Relaxed structures: SrPb2Te2Se

In SrPb2Te2Se, every Sr atom was replaced by Ca or Ba. Each began in the structure of SrPb2Te2Se, and the atoms and the lattice relaxed within its symmetry.

SrPb2Te2Se (Immm), relaxed in r2SCAN (VASP):
{"group": "Immm", "cell": {"a": 4.583, "b": 6.462, "c": 13.751}, "sites": [["Pb", "4i", 0, 0, 0.3438], ["Se", "2d", 0, 0.5, 0], ["Sr", "2a", 0, 0, 0], ["Te", "4j", 0, 0.5, 0.3267]]}

SrPb2Te2Se (Immm), relaxed in LDA (SIESTA):
{"group": "Immm", "cell": {"a": 4.488, "b": 6.337, "c": 13.484}, "sites": [["Pb", "4i", 0, 0, 0.3439], ["Se", "2d", 0, 0.5, 0], ["Sr", "2a", 0, 0, 0], ["Te", "4j", 0, 0.5, 0.3269]]}

CaPb2Te2Se (Immm), relaxed in PBEsol (VASP):
{"group": "Immm", "cell": {"a": 4.432, "b": 6.322, "c": 13.358}, "sites": [["Ca", "2a", 0, 0, 0], ["Pb", "4i", 0, 0, 0.3433], ["Se", "2d", 0, 0.5, 0], ["Te", "4j", 0, 0.5, 0.3341]]}

BaPb2Te2Se (Immm), relaxed in PBEsol (VASP):
{"group": "Immm", "cell": {"a": 4.589, "b": 6.465, "c": 13.817}, "sites": [["Ba", "2a", 0, 0, 0], ["Pb", "4i", 0, 0, 0.3449], ["Se", "2d", 0, 0.5, 0], ["Te", "4j", 0, 0.5, 0.3183]]}

BaPb2Te2Se (Immm), relaxed in LDA (SIESTA):
{"group": "Immm", "cell": {"a": 4.567, "b": 6.432, "c": 13.723}, "sites": [["Ba", "2a", 0, 0, 0], ["Pb", "4i", 0, 0, 0.345], ["Se", "2d", 0, 0.5, 0], ["Te", "4j", 0, 0.5, 0.3187]]}

BaPb2Te2Se (Immm), held on the lattice of SrPb2Te2Se, relaxed in r2SCAN (VASP):
{"group": "Immm", "cell": {"a": 4.583, "b": 6.462, "c": 13.751}, "sites": [["Ba", "2a", 0, 0, 0], ["Pb", "4i", 0, 0, 0.3451], ["Se", "2d", 0, 0.5, 0], ["Te", "4j", 0, 0.5, 0.3183]]}

BaPb2Te2Se (Immm), held on the lattice of SrPb2Te2Se, relaxed in PBEsol (VASP):
{"group": "Immm", "cell": {"a": 4.517, "b": 6.377, "c": 13.574}, "sites": [["Ba", "2a", 0, 0, 0], ["Pb", "4i", 0, 0, 0.3458], ["Se", "2d", 0, 0.5, 0], ["Te", "4j", 0, 0.5, 0.3182]]}
